Relaxed structures: SrZn13

In SrZn13, one Zn atom in 26 (12-fold site) was replaced by Mg, Ga or Au. All runs used one cell of 28 atoms, in which the atoms and the lattice relaxed.

Mg substituting for Zn (12-fold site) in SrZn13 (Fm-3c), 1 in 26, relaxed in PBEsol (VASP):
{"group": "Fm-3", "cell": {"a": 12.102}, "sites": [["Mg", "4a", 0, 0, 0], ["Sr", "8c", 0.25, 0.25, 0.25], ["Zn", "4b", 0, 0, 0.5], ["Zn", "48h", 0, 0.1249, 0.1822], ["Zn", "48h", 0, 0.1789, 0.383]]}

Ga substituting for Zn (12-fold site) in SrZn13 (Fm-3c), 1 in 26, relaxed in PBEsol (VASP):
{"group": "Fm-3", "cell": {"a": 12.071}, "sites": [["Ga", "4a", 0, 0, 0], ["Sr", "8c", 0.25, 0.25, 0.25], ["Zn", "4b", 0, 0, 0.5], ["Zn", "48h", 0, 0.1221, 0.18], ["Zn", "48h", 0, 0.179, 0.381]]}

Au substituting for Zn (12-fold site) in SrZn13 (Fm-3c), 1 in 26, relaxed in PBEsol (VASP):
{"group": "Fm-3", "cell": {"a": 12.105}, "sites": [["Au", "4a", 0, 0, 0], ["Sr", "8c", 0.25, 0.25, 0.25], ["Zn", "4b", 0, 0, 0.5], ["Zn", "48h", 0, 0.1238, 0.1821], ["Zn", "48h", 0, 0.1794, 0.3827]]}
